Relaxed structures: BeTe

Hydrostatic pressure was applied to BeTe. The atoms and the lattice relaxed at each pressure.

BeTe (F-43m), relaxed in LAK (VASP):
{"group": "F-43m", "cell": {"a": 5.719}, "sites": [["Be", "4a", 0, 0, 0], ["Te", "4d", 0.25, 0.25, 0.75]]}

BeTe (F-43m), at 2 GPa, relaxed in LAK (VASP):
{"group": "F-43m", "cell": {"a": 5.657}, "sites": [["Be", "4a", 0, 0, 0], ["Te", "4d", 0.25, 0.25, 0.75]]}

BeTe (F-43m), at 4 GPa, relaxed in LAK (VASP):
{"group": "F-43m", "cell": {"a": 5.602}, "sites": [["Be", "4a", 0, 0, 0], ["Te", "4d", 0.25, 0.25, 0.75]]}

BeTe (F-43m), at 6 GPa, relaxed in LAK (VASP):
{"group": "F-43m", "cell": {"a": 5.553}, "sites": [["Be", "4a", 0, 0, 0], ["Te", "4d", 0.25, 0.25, 0.75]]}
